Crystal record: NaBa4Sb3O (I4/mcm)

NaBa4Sb3O was derived from KBa4Sb3O (I4/mcm) by replacing K by Na.

Method
We optimised the atoms and lattice with plane-wave PBE in Quantum ESPRESSO, keeping the symmetry. We then ran the hybrid HSEsol (VASP) on the result. For comparison we relaxed it with the machine-learned potential MACE-MPA-0+D3(BJ).

Computing times, on virtual CPUs of a shared server
Method | k-points | One run
PBE (Quantum ESPRESSO) | 4×4×4 | 3.2 min on 16 CPUs
r2SCAN (VASP) | 4×4×4 | not given
HSEsol (VASP) | 2×2×2 | not given
MACE-MPA-0+D3(BJ) | n/a | under 1 s on 1 CPU
One run is the wall time to compute the 18-atom cell from scratch, at fixed geometry with those k-points, plus any analysis of its bands, orbitals and charges, which differs between methods.

In PBE, the conduction edge lies off the points of symmetry and was only roughly located, which at times puts the electron mass 10% or more off.

Structure
The crystal is tetragonal (I4/mcm). Its primitive cell in extended XYZ format, in Å:
18
Lattice="8.493 -4.344 4.344 8.493 4.344 -4.344 -8.493 4.344 4.344" pbc="T T T"
O 4.247 4.344 0
O 4.247 0 4.344
Na 8.493 0 0
Na 0 0 0
Sb 8.493 1.041 3.303
Sb 4.247 0 0
Sb 8.493 3.303 -1.041
Sb 0 1.041 5.385
Sb 0 3.303 1.041
Sb 12.74 0 0
Ba 11.099 2.951 1.393
Ba 2.606 1.393 2.951
Ba 11.099 -1.393 2.951
Ba -2.606 1.393 2.951
Ba 5.887 -1.393 2.951
Ba -2.606 5.737 1.393
Ba 2.606 5.737 1.393
Ba 5.887 2.951 1.393

Stability
At 0 K, local-orbital PBEsol in the program SIESTA finds no imaginary vibration at the zone centre.

Properties
Property | Method and value
Band gap (eV) | PBE gives 0.63, HSEsol gives 1.12
Formation energy (eV/atom) | PBE gives −1.329, MACE-MPA-0+D3(BJ) gives −1.370
Volume per atom (Å³) | PBE gives 35.61, MACE-MPA-0+D3(BJ) gives 33.38
Bulk modulus (GPa) | MACE-MPA-0+D3(BJ) gives 30
Harmonic-mean electron mass (m_e) | PBE gives 0.490
Harmonic-mean hole mass (m_e) | PBE gives 0.70

In PBE the gap is indirect; the valence edge is mainly Sb p; the conduction edge is mainly Ba d and Sb p.